Relaxed structures: Ga8AsSb7

One point defect at a time was put into Ga8AsSb7: As-on-Sb antisite (site 1 of 4); As-on-Sb antisite (site 3 of 4); Ga interstitial. The perfect cell has 32 atoms. Its lattice was held, and the atoms relaxed.

Ga8AsSb7 (Amm2), relaxed in r2SCAN+rVV10:
{"group": "Amm2", "cell": {"a": 4.285, "b": 17.105, "c": 12.071}, "sites": [["As", "2b", 0.5, 0, 0.3741], ["Ga", "2a", 0, 0, 0.2627], ["Ga", "2a", 0, 0, 0.7497], ["Ga", "4d", 0, 0.247, 0.7481], ["Ga", "4e", 0.5, 0.1185, 0.4918], ["Ga", "4e", 0.5, 0.1247, 0.0041], ["Sb", "2b", 0.5, 0, 0.8759], ["Sb", "4d", 0, 0.1226, 0.6191], ["Sb", "4d", 0, 0.1238, 0.1308], ["Sb", "4e", 0.5, 0.2498, 0.875]]}

A neutral As-on-Sb antisite (site 1 of 4) in Ga8AsSb7 (Amm2), 32-atom cell, relaxed in r2SCAN:
32
Lattice="8.6073 0 0 -4.3036 -8.5894 -6.0639 4.3036 8.5894 -6.0639" pbc="T T T"
Sb 0.022 -2.145 -10.58
Sb 4.282 -2.145 -10.58
Sb 4.325 2.139 -10.514
Sb 8.586 2.139 -10.514
Ga 0.005 -0.02 -8.957
Ga 4.299 -0.02 -8.957
Ga 4.4 4.339 -9.037
Ga 8.511 4.339 -9.037
Sb -2.152 -4.294 -7.573
Sb 2.152 -4.296 -7.58
As 2.152 -0.003 -7.591
As 6.455 0.005 -7.586
Sb 2.152 4.296 -7.581
As 6.455 4.292 -7.588
Ga 2.152 -2.034 -6.157
Ga 2.152 2.04 -6.164
Ga 6.455 2.14 -6.242
Ga 6.455 -2.04 -6.118
Ga 6.455 6.343 -6.119
Ga 2.152 -6.45 -6.018
Ga -2.152 -6.437 -5.977
Ga 10.759 6.439 -6.016
Sb 0.022 -2.121 -4.582
Sb 4.281 -2.121 -4.582
Sb 4.32 2.127 -4.648
Sb 8.591 2.127 -4.648
Ga 4.302 4.248 -3.057
Ga 8.609 4.248 -3.057
Ga 4.309 0.022 -3.049
Ga 8.602 0.022 -3.049
Sb 2.152 0.003 -1.507
Sb 6.455 -0.002 -1.508

A neutral As-on-Sb antisite (site 1 of 4) in Ga8AsSb7 (Amm2), 32-atom cell, relaxed in PBEsol:
32
Lattice="8.58 0 0 -4.29 -8.5676 -6.0452 4.29 8.5676 -6.0452" pbc="T T T"
Sb 0.025 -2.138 -10.545
Sb 4.266 -2.138 -10.545
Sb 4.311 2.133 -10.478
Sb 8.559 2.133 -10.478
Ga 4.387 4.329 -9.009
Ga 8.483 4.329 -9.009
Ga 0.004 -0.02 -8.927
Ga 4.286 -0.02 -8.927
Sb 2.145 -4.286 -7.556
As 2.145 -0.003 -7.57
As 6.435 0.004 -7.564
Sb 2.145 4.285 -7.558
As 6.435 4.281 -7.564
Sb -2.145 -4.282 -7.547
Ga 6.435 2.134 -6.229
Ga 2.145 -2.029 -6.141
Ga 6.435 -2.033 -6.101
Ga 2.145 2.034 -6.147
Ga 6.435 6.327 -6.103
Ga -2.145 -6.42 -5.957
Ga 2.145 -6.434 -5.999
Ga 10.725 6.421 -5.996
Sb 0.022 -2.117 -4.568
Sb 4.268 -2.117 -4.568
Sb 4.308 2.122 -4.635
Sb 8.562 2.122 -4.635
Ga 4.295 0.023 -3.041
Ga 8.575 0.023 -3.041
Ga 4.288 4.236 -3.049
Ga 8.582 4.236 -3.049
Sb 2.145 0.005 -1.5
Sb 6.435 -0.003 -1.502

A neutral As-on-Sb antisite (site 1 of 4) in Ga8AsSb7 (Amm2), 32-atom cell, relaxed in r2SCAN+rVV10:
32
Lattice="8.5696 0 0 -4.2848 -8.5524 -6.0353 4.2848 8.5524 -6.0353" pbc="T T T"
Sb 0.023 -2.135 -10.529
Sb 4.262 -2.135 -10.529
Sb 4.307 2.13 -10.461
Sb 8.548 2.13 -10.461
Ga 4.382 4.322 -8.994
Ga 8.473 4.322 -8.994
Ga 0.005 -0.021 -8.913
Ga 4.28 -0.021 -8.913
As 2.142 -0.003 -7.557
As 6.427 0.004 -7.552
As 6.427 4.274 -7.552
Sb -2.142 -4.277 -7.536
Sb 2.142 -4.279 -7.544
Sb 10.712 4.279 -7.546
Ga 6.427 2.131 -6.217
Ga 2.142 -2.026 -6.131
Ga 6.427 -2.031 -6.09
Ga 2.142 2.031 -6.138
Ga 6.427 6.316 -6.09
Ga 2.142 -6.423 -5.988
Ga 10.712 6.412 -5.986
Ga -2.142 -6.409 -5.945
Sb 0.023 -2.112 -4.562
Sb 4.262 -2.112 -4.562
Sb 4.301 2.118 -4.629
Sb 8.553 2.118 -4.629
Ga 4.29 0.023 -3.035
Ga 8.564 0.023 -3.035
Ga 4.283 4.228 -3.043
Ga 8.571 4.228 -3.043
Sb 2.142 0.005 -1.499
Sb 6.427 -0.002 -1.5

A neutral As-on-Sb antisite (site 3 of 4) in Ga8AsSb7 (Amm2), 32-atom cell, relaxed in r2SCAN:
32
Lattice="8.6073 0 0 -4.3036 -8.5894 -6.0639 4.3036 8.5894 -6.0639" pbc="T T T"
Sb 0 -2.124 -10.541
Sb 4.304 -2.13 -10.547
Sb 4.304 2.126 -10.541
Sb 8.607 2.126 -10.541
Ga 0 -0.001 -8.935
Ga 4.304 0.008 -8.907
Sb 2.176 -4.315 -7.617
Sb 6.432 -4.315 -7.617
As 2.131 0.013 -7.552
As 6.476 0.013 -7.552
Sb 6.478 4.286 -7.547
Sb 10.737 4.286 -7.547
Ga 2.157 -2.058 -6.171
Ga 6.45 -2.058 -6.171
Ga 2.062 2.039 -6.079
Ga 6.545 2.039 -6.079
Ga -2.154 -6.445 -6.022
Ga 2.154 -6.445 -6.022
Ga 6.448 6.472 -6.028
Ga 10.767 6.472 -6.028
Sb 0 -2.114 -4.617
Sb 4.304 -2.106 -4.616
Sb 4.304 2.106 -4.613
As 8.607 2.099 -4.627
Ga 8.607 4.142 -3.157
Ga 4.304 -4.244 -3.052
Ga 8.607 0.098 -3.14
Ga 4.304 4.242 -3.052
Ga 0 -4.259 -3.01
Ga 4.304 0.005 -3.032
Sb 2.128 0.021 -1.541
Sb 6.479 0.021 -1.541

A neutral As-on-Sb antisite (site 3 of 4) in Ga8AsSb7 (Amm2), 32-atom cell, relaxed in PBEsol:
32
Lattice="8.58 0 0 -4.29 -8.5676 -6.0452 4.29 8.5676 -6.0452" pbc="T T T"
Sb 0 -2.118 -10.506
Sb 4.29 -2.123 -10.51
Sb 4.29 2.119 -10.506
Sb 8.58 2.119 -10.506
Ga 0 -0.001 -8.905
Ga 4.29 0.007 -8.875
Sb 2.171 -4.304 -7.593
Sb 6.409 -4.304 -7.593
As 2.125 0.014 -7.53
As 6.455 0.014 -7.53
Sb 6.458 4.275 -7.521
Sb 10.703 4.275 -7.521
Ga 2.15 -2.053 -6.156
Ga 6.43 -2.053 -6.156
Ga 2.054 2.033 -6.062
Ga 6.526 2.033 -6.062
Ga -2.147 -6.428 -6.004
Ga 2.147 -6.428 -6.004
Ga 6.428 6.456 -6.01
Ga 10.732 6.456 -6.01
Sb 0 -2.112 -4.603
Sb 4.29 -2.1 -4.602
Sb 4.29 2.102 -4.602
As 8.58 2.095 -4.615
Ga 8.58 4.13 -3.152
Ga 8.58 0.097 -3.133
Ga 0 -4.247 -3.001
Ga 4.29 -4.231 -3.044
Ga 4.29 0.006 -3.023
Ga 4.29 4.229 -3.044
Sb 2.119 0.021 -1.535
Sb 6.461 0.021 -1.535

A neutral As-on-Sb antisite (site 3 of 4) in Ga8AsSb7 (Amm2), 32-atom cell, relaxed in r2SCAN+rVV10:
32
Lattice="8.5696 0 0 -4.2848 -8.5524 -6.0353 4.2848 8.5524 -6.0353" pbc="T T T"
Sb 0 -2.114 -10.489
Sb 4.285 -2.119 -10.494
Sb 4.285 2.116 -10.489
Sb 8.57 2.116 -10.489
Ga 0 0 -8.891
Ga 4.285 0.008 -8.861
Sb 2.168 -4.298 -7.582
Sb 6.402 -4.298 -7.582
As 2.122 0.013 -7.517
As 6.448 0.013 -7.517
Sb 6.45 4.269 -7.509
Sb 10.689 4.269 -7.509
Ga 2.148 -2.05 -6.145
Ga 6.422 -2.05 -6.145
Ga 2.052 2.03 -6.052
Ga 6.517 2.03 -6.052
Ga -2.145 -6.417 -5.992
Ga 2.145 -6.417 -5.992
Ga 6.42 6.445 -5.998
Ga 10.72 6.445 -5.998
Sb 0 -2.107 -4.597
Sb 4.285 -2.096 -4.596
Sb 4.285 2.097 -4.594
As 8.57 2.09 -4.608
Ga 8.57 0.097 -3.127
Ga 8.57 4.122 -3.146
Ga 0 -4.239 -2.994
Ga 4.285 -4.223 -3.038
Ga 4.285 0.005 -3.017
Ga 4.285 4.221 -3.038
Sb 2.118 0.021 -1.534
Sb 6.452 0.021 -1.534

A neutral Ga interstitial in Ga8AsSb7 (Amm2), 32-atom cell, relaxed in r2SCAN:
{"group": "Imm2", "cell": {"a": 8.607, "b": 17.179, "c": 12.128}, "sites": [["As", "2a", 0, 0, 0.6342], ["As", "2b", 0, 0.5, 0.1265], ["Ga", "2b", 0, 0.5, 0.8838], ["Ga", "4c", 0.2391, 0, 0.5211], ["Ga", "4c", 0.2491, 0, 0.9987], ["Ga", "4d", 0, 0.1193, 0.7469], ["Ga", "4d", 0, 0.1253, 0.2492], ["Ga", "4d", 0, 0.3695, 0.7486], ["Ga", "4d", 0, 0.3809, 0.2424], ["Ga", "8e", 0.2491, 0.2474, 0.9974], ["Sb", "2a", 0, 0, 0.1241], ["Sb", "2b", 0, 0.5, 0.6241], ["Sb", "4d", 0, 0.2454, 0.6212], ["Sb", "4d", 0, 0.2511, 0.1233], ["Sb", "8e", 0.2457, 0.1241, 0.3795], ["Sb", "8e", 0.2483, 0.3769, 0.3702]]}

A neutral Ga interstitial in Ga8AsSb7 (Amm2), 32-atom cell, relaxed in PBEsol:
{"group": "Imm2", "cell": {"a": 8.58, "b": 17.135, "c": 12.09}, "sites": [["As", "2a", 0, 0, 0.6347], ["As", "2b", 0, 0.5, 0.1257], ["Ga", "2b", 0, 0.5, 0.8821], ["Ga", "4c", 0.2392, 0, 0.5208], ["Ga", "4c", 0.2492, 0, 0.9991], ["Ga", "4d", 0, 0.1193, 0.7476], ["Ga", "4d", 0, 0.1251, 0.2499], ["Ga", "4d", 0, 0.3686, 0.7477], ["Ga", "4d", 0, 0.381, 0.242], ["Ga", "8e", 0.2484, 0.2473, 0.9973], ["Sb", "2a", 0, 0, 0.1244], ["Sb", "2b", 0, 0.5, 0.6248], ["Sb", "4d", 0, 0.2445, 0.6204], ["Sb", "4d", 0, 0.2509, 0.1241], ["Sb", "8e", 0.2467, 0.124, 0.3796], ["Sb", "8e", 0.2479, 0.377, 0.3703]]}

A neutral Ga interstitial in Ga8AsSb7 (Amm2), 32-atom cell, relaxed in r2SCAN+rVV10:
{"group": "Imm2", "cell": {"a": 8.57, "b": 17.105, "c": 12.071}, "sites": [["As", "2a", 0, 0, 0.8655], ["As", "2b", 0, 0.5, 0.374], ["Ga", "2b", 0, 0.5, 0.616], ["Ga", "4c", 0.2387, 0, 0.9784], ["Ga", "4c", 0.2493, 0, 0.5014], ["Ga", "4d", 0, 0.1194, 0.7529], ["Ga", "4d", 0, 0.1253, 0.2508], ["Ga", "4d", 0, 0.3694, 0.7513], ["Ga", "4d", 0, 0.3809, 0.2581], ["Ga", "8e", 0.2491, 0.2473, 0.5027], ["Sb", "2a", 0, 0, 0.376], ["Sb", "2b", 0, 0.5, 0.8758], ["Sb", "4d", 0, 0.2453, 0.8788], ["Sb", "4d", 0, 0.251, 0.3767], ["Sb", "8e", 0.2456, 0.124, 0.1203], ["Sb", "8e", 0.248, 0.3769, 0.13]]}
